Computed properties of VGa2 (Fddd)

VGa2 was built from VSn2 (Fddd) by replacing Sn by Ga.

VASP relaxed the cell in r2SCAN, with PBE PAW potentials (V_sv, Ga_d), a 500 eV cutoff, Gaussian smearing of 0.1 eV. A copy was also relaxed with PBEsol (VASP) and the machine-learned potential MACE-MPA-0.

Computing times, on virtual CPUs of a shared Intel Xeon server
Method | k-points | One run
r2SCAN (VASP) | 6×6×6 | not given
r2SCAN (GPAW) | 6×6×6 | 9.6 min on 8 CPUs
PBEsol (VASP) | 6×6×6 | not given
rMS-RPBEl (VASP) | 6×6×6 | not given
r2SCAN+rVV10 (VASP) | 6×6×6 | not given
MACE-MPA-0 | n/a | under 1 s on 1 CPU
One run is the wall time to compute the 12-atom cell from scratch, at fixed geometry with those k-points, plus any analysis of its bands, orbitals and charges, which differs between methods.

The density of states is a broadened average over interpolated bands, and can be 20% or more from the value at the Fermi level itself.

Property | r2SCAN | PBEsol | MACE-MPA-0
Formation energy (eV/atom) | −0.086 | −0.077 | −0.133
Volume per atom (Å³) | 16.96 | 16.49 | 17.02
Bulk modulus (GPa) | n/a | n/a | 71
Density of states within 0.4 eV of E_F (states/eV per atom) | 0.66 | 0.78 | n/a

It has no band gap in r2SCAN, and the states at the Fermi level are mainly V d.

At 0 K, MACE-MPA-0 finds no imaginary vibration in a supercell of 48 atoms.

Orthorhombic, Fddd (No. 70, origin choice 1), with a = 5.137 Å, b = 8.961 Å, c = 17.684 Å
V 16g (0, 0, 0.3700)
Ga 16f (0, 0.347, 0), 16g (0, 0, 0.1124)